Relaxed structures: Cs2Al2P2S

In Cs2Al2P2S, every Cs atom was replaced by Na or K. Each began in the structure of Cs2Al2P2S, and the atoms and the lattice relaxed within its symmetry.

Cs2Al2P2S (C2/m), relaxed in PBEsol (VASP):
{"group": "C2/m", "cell": {"a": 13.037, "b": 3.954, "c": 8.626, "beta": 121.14}, "sites": [["Al", "4i", 0.1915, 0, 0.0568], ["Cs", "4i", 0.0727, 0.5, 0.3546], ["P", "4i", 0.2001, 0, 0.7839], ["S", "2a", 0, 0, 0]]}

Na2Al2P2S (C2/m), relaxed in PBEsol (VASP):
{"group": "C2/m", "cell": {"a": 13.053, "b": 3.82, "c": 6.986, "beta": 121.66}, "sites": [["Al", "4i", 0.1915, 0, 0.0675], ["Na", "4i", 0.0839, 0.5, 0.3474], ["P", "4i", 0.1961, 0, 0.7296], ["S", "2a", 0, 0, 0]]}

K2Al2P2S (C2/m), relaxed in PBEsol (VASP):
{"group": "C2/m", "cell": {"a": 12.956, "b": 3.89, "c": 7.852, "beta": 121.73}, "sites": [["Al", "4i", 0.1929, 0, 0.0638], ["K", "4i", 0.0689, 0.5, 0.3488], ["P", "4i", 0.195, 0, 0.7587], ["S", "2a", 0, 0, 0]]}
